Relaxed structures: Ga2AlAsSb2

Films of Ga2AlAsSb2 with (100) faces were cut to different thicknesses. Each has the bulk's composition, and bare surfaces. Indices refer to the conventional cell of the ordered crystal (I-4m2). The in-plane lattice was held at the bulk's, and all atoms relaxed.

The (100) surface of Ga2AlAsSb2 (I-4m2), 5.3 Å film, relaxed in PBEsol (VASP):
12
Lattice="9 0 0 0 5.3368 0 0 0 15.6684" pbc="T T F"
Sb 1.135 2.668 5.992
Sb 7.081 2.668 6.177
As 4.144 2.668 6.343
Ga 1.066 0 7.011
Ga 4.235 0 7.003
Al 7.089 0 7.249
Al 2.589 2.668 8.419
Ga 5.566 2.668 8.658
Ga 8.735 2.668 8.665
As 8.644 0 9.325
Sb 2.581 0 9.491
Sb 5.635 0 9.676

The (100) surface of Ga2AlAsSb2 (I-4m2), 8.0 Å film, relaxed in PBEsol (VASP):
18
Lattice="9 0 0 0 5.3368 0 0 0 18.3367" pbc="T T F"
Sb 1.461 2.668 6.323
Sb 7.217 2.668 6.357
Ga 1.198 0 6.615
Ga 4.065 0 6.553
As 4.366 2.668 6.561
Al 7.525 0 6.926
Sb 2.67 0 9.168
Sb 5.786 0 9.168
As 8.835 0 9.168
Al 1.681 2.668 9.168
Ga 4.711 2.668 9.168
Ga 7.901 2.668 9.168
Al 7.525 0 11.411
Ga 1.198 0 11.722
Ga 4.065 0 11.784
As 4.366 2.668 11.775
Sb 1.461 2.668 12.014
Sb 7.217 2.668 11.98

The (100) surface of Ga2AlAsSb2 (I-4m2), 10.7 Å film, relaxed in PBEsol (VASP):
24
Lattice="9 0 0 0 5.3368 0 0 0 21.0051" pbc="T T F"
Sb 1.164 2.668 5.955
Sb 7.044 2.668 6.062
As 4.103 2.668 6.231
Ga 4.251 0 6.842
Ga 1.129 0 6.911
Al 7.083 0 7.048
Al 2.641 2.668 8.411
Ga 5.542 2.668 8.583
Ga 8.649 2.668 8.58
As 8.61 0 9.164
Sb 2.623 0 9.365
Sb 5.662 0 9.532
Sb 1.162 2.668 11.473
Sb 7.123 2.668 11.64
As 4.11 2.668 11.841
Ga 1.042 0 12.422
Ga 4.149 0 12.425
Al 7.141 0 12.594
Al 2.583 2.668 13.957
Ga 5.629 2.668 14.094
Ga 8.751 2.668 14.163
As 8.602 0 14.774
Sb 2.544 0 14.943
Sb 5.664 0 15.05
